Crystal record: Pb6Se5Te (C2/m)

The starting structure is a calculated one from the Alexandria database (agm003676504).

Method
r2SCAN: meta-GGA DFT (our DFT code), gave the structure
HSE06: hybrid DFT (our DFT code), at the r2SCAN geometry

Computing times, on virtual CPUs of a shared AMD EPYC server
Method | k-points | One run
r2SCAN (our DFT code) | 4×4×4 | 92 s on 1 CPU
r2SCAN (VASP) | 4×4×4 | not given
r2SCAN+SOC (our DFT code) | 4×4×4 | 2.2 min on 4 CPUs
mTASK (VASP) | 4×4×4 | not given
HSE06 (our DFT code) | 2×2×2 | 67 s on 1 CPU
HISS+SOC (our DFT code) | 2×2×2 | 4.9 min on 4 CPUs
One run is the wall time to compute the 12-atom cell from scratch, at fixed geometry with those k-points, plus any analysis of its bands, orbitals and charges, which differs between methods.

Spin-orbit coupling is left out of the properties listed below, though the crystal holds Pb and Te.

Structure
The crystal is monoclinic (C2/m). Its primitive cell in extended XYZ format, in Å:
12
Lattice="3.8193 -6.623 -0.0004 3.8193 6.623 -0.0004 -2.5562 0 7.2024" pbc="T T T"
Se 2.541 0 3.601
Se 3.819 -2.23 0
Se 3.819 2.23 0
Se 2.541 -4.476 3.601
Se 2.541 4.476 3.601
Te 0 0 0
Pb 0.069 0 5.352
Pb 5.014 0 1.85
Pb 3.77 -2.277 5.37
Pb 1.313 2.277 1.831
Pb 1.313 -2.277 1.831
Pb 3.77 2.277 5.37

Properties
Property | Method and value
Band gap (eV) | r2SCAN gives 0.70, HSE06 gives 0.84
Formation energy (eV/atom) | r2SCAN gives −0.644
Volume per atom (Å³) | r2SCAN gives 30.36

In r2SCAN the gap is nearly direct; the valence edge is mainly Se p and Pb s; the conduction edge is mainly Pb p. mTASK in the program VASP disagrees on the band gap, giving 1.49 eV. r2SCAN+SOC in our DFT code disagrees on the band gap, giving 0.11 eV.

Stability
The polar vibrations of monochalcogenides of Ge, Sn or Pb are sensitive to the pseudopotential, the basis and, with a narrow gap or none, the k-mesh. Under one functional, two programs can differ on them by tens of cm⁻¹, and even on whether the cell is stable, so a difference between methods needn't come from the functional. At 0 K, r2SCAN finds a vibration that is very soft or unstable, though PBEsol in our DFT code finds no imaginary vibration at the zone centre.